Relaxed structures: SrCuSb

The amount of Sc in SrCuSb was varied, by putting it in place of one Sr atom in cells of 24 and 12 atoms. In each cell the atoms and the lattice relaxed.

Sc substituting for Sr in SrCuSb (P63/mmc), 12.5% Sc, relaxed in r2SCAN (VASP):
{"group": "P-3m1", "cell": {"a": 8.965, "c": 8.719}, "sites": [["Cu", "2d", "1/3", "2/3", 0.7623], ["Cu", "6i", 0.1656, 0.3313, 0.2352], ["Sb", "2d", "1/3", "2/3", 0.253], ["Sb", "6i", 0.1635, 0.327, 0.7606], ["Sc", "1a", 0, 0, 0], ["Sr", "1b", 0, 0, 0.5], ["Sr", "3e", 0, 0.5, 0], ["Sr", "3f", 0, 0.5, 0.5]]}

Sc substituting for Sr in SrCuSb (P63/mmc), 12.5% Sc, relaxed in PBEsol (Quantum ESPRESSO):
{"group": "P-3m1", "cell": {"a": 8.885, "c": 8.483}, "sites": [["Cu", "2d", "1/3", "2/3", 0.7617], ["Cu", "6i", 0.1657, 0.3315, 0.2327], ["Sb", "2d", "1/3", "2/3", 0.2533], ["Sb", "6i", 0.1635, 0.327, 0.7613], ["Sc", "1a", 0, 0, 0], ["Sr", "1b", 0, 0, 0.5], ["Sr", "3e", 0, 0.5, 0], ["Sr", "3f", 0, 0.5, 0.5]]}

Sc substituting for Sr in SrCuSb (P63/mmc), 25% Sc, relaxed in r2SCAN (VASP):
12
Lattice="4.4745 0 0 -2.2373 3.8751 0 0 0 16.8461" pbc="T T T"
Sc 0 0 0
Cu 2.237 1.292 1.26
Sb 0 2.583 1.781
Sr 0 0 3.973
Sb 2.237 1.292 6.187
Cu 0 2.583 6.166
Sr 0 0 8.423
Cu 2.237 1.292 10.681
Sb 0 2.583 10.659
Sr 0 0 12.873
Sb 2.237 1.292 15.065
Cu 0 2.583 15.586

Sc substituting for Sr in SrCuSb (P63/mmc), 25% Sc, relaxed in PBEsol (Quantum ESPRESSO):
12
Lattice="4.4348 0 0 -2.2174 3.8406 0 0 0 16.4144" pbc="T T T"
Sc 0 0 0
Cu 2.217 1.28 1.207
Sb 0 2.56 1.744
Sr 0 0 3.865
Sb 2.217 1.28 6.026
Cu 0 2.56 5.981
Sr 0 0 8.207
Cu 2.217 1.28 10.433
Sb 0 2.56 10.388
Sr 0 0 12.55
Sb 2.217 1.28 14.671
Cu 0 2.56 15.207
